Relaxed structures: MoPAs

A uniaxial stress strained MoPAs along [100]. Positive strain is tensile. Indices refer to the conventional cell of the ordered crystal (Cm). The atoms and the rest of the lattice relaxed, so that the only stress is the imposed one.

MoPAs (Cm), relaxed in PBE (CP2K):
{"group": "Cm", "cell": {"a": 8.88, "b": 3.259, "c": 7.666, "beta": 119.43}, "sites": [["As", "2a", 0.1052, 0.5, 0.8961], ["As", "2a", 0.1326, 0, 0.527], ["Mo", "2a", 0.1594, 0, 0.2066], ["Mo", "2a", 0.3482, 0.5, 0.7983], ["P", "2a", 0.3466, 0.5, 0.4705], ["P", "2a", 0.408, 0, 0.1015]]}

MoPAs (Cm), +0.8% uniaxial strain along [100], relaxed in r2SCAN (VASP):
{"group": "Cm", "cell": {"a": 8.869, "b": 3.245, "c": 7.629, "beta": 119.72}, "sites": [["As", "2a", 0.1042, 0.5, 0.8981], ["As", "2a", 0.1324, 0, 0.5262], ["Mo", "2a", 0.1596, 0, 0.2074], ["Mo", "2a", 0.3467, 0.5, 0.7974], ["P", "2a", 0.3493, 0.5, 0.4716], ["P", "2a", 0.4078, 0, 0.0993]]}

MoPAs (Cm), +0.8% uniaxial strain along [100], relaxed in PBEsol (VASP):
{"group": "Cm", "cell": {"a": 8.84, "b": 3.2, "c": 7.578, "beta": 119.62}, "sites": [["As", "2a", 0.1053, 0.5, 0.8958], ["As", "2a", 0.1325, 0, 0.5264], ["Mo", "2a", 0.1593, 0, 0.2065], ["Mo", "2a", 0.3479, 0.5, 0.7986], ["P", "2a", 0.3481, 0.5, 0.4715], ["P", "2a", 0.4069, 0, 0.1013]]}

MoPAs (Cm), +0.8% uniaxial strain along [100], relaxed in PBE (CP2K):
{"group": "Cm", "cell": {"a": 8.949, "b": 3.255, "c": 7.666, "beta": 119.63}, "sites": [["As", "2a", 0.1051, 0.5, 0.8961], ["As", "2a", 0.1322, 0, 0.5268], ["Mo", "2a", 0.1593, 0, 0.2068], ["Mo", "2a", 0.3483, 0.5, 0.7985], ["P", "2a", 0.3469, 0.5, 0.4708], ["P", "2a", 0.4082, 0, 0.101]]}

MoPAs (Cm), +1.6% uniaxial strain along [100], relaxed in r2SCAN (VASP):
{"group": "Cm", "cell": {"a": 8.939, "b": 3.241, "c": 7.631, "beta": 119.95}, "sites": [["As", "2a", 0.1041, 0.5, 0.8983], ["As", "2a", 0.1319, 0, 0.5259], ["Mo", "2a", 0.1595, 0, 0.2076], ["Mo", "2a", 0.3467, 0.5, 0.7975], ["P", "2a", 0.3497, 0.5, 0.4719], ["P", "2a", 0.4081, 0, 0.0988]]}

MoPAs (Cm), +1.6% uniaxial strain along [100], relaxed in PBEsol (VASP):
{"group": "Cm", "cell": {"a": 8.91, "b": 3.197, "c": 7.578, "beta": 119.83}, "sites": [["As", "2a", 0.1052, 0.5, 0.8958], ["As", "2a", 0.132, 0, 0.5262], ["Mo", "2a", 0.1592, 0, 0.2066], ["Mo", "2a", 0.3479, 0.5, 0.7987], ["P", "2a", 0.3484, 0.5, 0.4718], ["P", "2a", 0.4072, 0, 0.1009]]}

MoPAs (Cm), +1.6% uniaxial strain along [100], relaxed in PBE (CP2K):
{"group": "Cm", "cell": {"a": 9.02, "b": 3.251, "c": 7.667, "beta": 119.84}, "sites": [["As", "2a", 0.105, 0.5, 0.8962], ["As", "2a", 0.1318, 0, 0.5266], ["Mo", "2a", 0.1591, 0, 0.2069], ["Mo", "2a", 0.3484, 0.5, 0.7987], ["P", "2a", 0.3472, 0.5, 0.4711], ["P", "2a", 0.4084, 0, 0.1005]]}

MoPAs (Cm), +2.4% uniaxial strain along [100], relaxed in r2SCAN (VASP):
{"group": "Cm", "cell": {"a": 9.01, "b": 3.238, "c": 7.635, "beta": 120.19}, "sites": [["As", "2a", 0.1041, 0.5, 0.8986], ["As", "2a", 0.1312, 0, 0.5256], ["Mo", "2a", 0.1595, 0, 0.2078], ["Mo", "2a", 0.3467, 0.5, 0.7974], ["P", "2a", 0.35, 0.5, 0.4723], ["P", "2a", 0.4085, 0, 0.0982]]}

MoPAs (Cm), +2.4% uniaxial strain along [100], relaxed in PBEsol (VASP):
{"group": "Cm", "cell": {"a": 8.98, "b": 3.193, "c": 7.578, "beta": 120.03}, "sites": [["As", "2a", 0.1051, 0.5, 0.8958], ["As", "2a", 0.1316, 0, 0.526], ["Mo", "2a", 0.1591, 0, 0.2067], ["Mo", "2a", 0.348, 0.5, 0.7989], ["P", "2a", 0.3487, 0.5, 0.472], ["P", "2a", 0.4074, 0, 0.1005]]}

MoPAs (Cm), +2.4% uniaxial strain along [100], relaxed in PBE (CP2K):
{"group": "Cm", "cell": {"a": 9.091, "b": 3.247, "c": 7.669, "beta": 120.04}, "sites": [["As", "2a", 0.105, 0.5, 0.8963], ["As", "2a", 0.1315, 0, 0.5265], ["Mo", "2a", 0.1589, 0, 0.207], ["Mo", "2a", 0.3485, 0.5, 0.7988], ["P", "2a", 0.3474, 0.5, 0.4713], ["P", "2a", 0.4087, 0, 0.1]]}

MoPAs (Cm), +2.4% uniaxial strain along [100], other dimensions held, relaxed in r2SCAN (VASP):
{"group": "Cm", "cell": {"a": 9.01, "b": 3.247, "c": 7.677, "beta": 120.09}, "sites": [["As", "2a", 0.1041, 0.5, 0.8991], ["As", "2a", 0.1317, 0, 0.526], ["Mo", "2a", 0.1591, 0, 0.2079], ["Mo", "2a", 0.3469, 0.5, 0.7973], ["P", "2a", 0.3495, 0.5, 0.4719], ["P", "2a", 0.4087, 0, 0.0979]]}

MoPAs (Cm), +2.4% uniaxial strain along [100], other dimensions held, relaxed in PBEsol (VASP):
{"group": "Cm", "cell": {"a": 8.98, "b": 3.204, "c": 7.622, "beta": 120.0}, "sites": [["As", "2a", 0.1052, 0.5, 0.8965], ["As", "2a", 0.132, 0, 0.5261], ["Mo", "2a", 0.1589, 0, 0.2069], ["Mo", "2a", 0.3481, 0.5, 0.7986], ["P", "2a", 0.3482, 0.5, 0.4719], ["P", "2a", 0.4077, 0, 0.1]]}

MoPAs (Cm), +2.4% uniaxial strain along [100], other dimensions held, relaxed in PBE (CP2K):
{"group": "Cm", "cell": {"a": 9.091, "b": 3.258, "c": 7.713, "beta": 120.0}, "sites": [["As", "2a", 0.105, 0.5, 0.897], ["As", "2a", 0.1318, 0, 0.5266], ["Mo", "2a", 0.1587, 0, 0.2072], ["Mo", "2a", 0.3486, 0.5, 0.7986], ["P", "2a", 0.3469, 0.5, 0.4711], ["P", "2a", 0.409, 0, 0.0995]]}
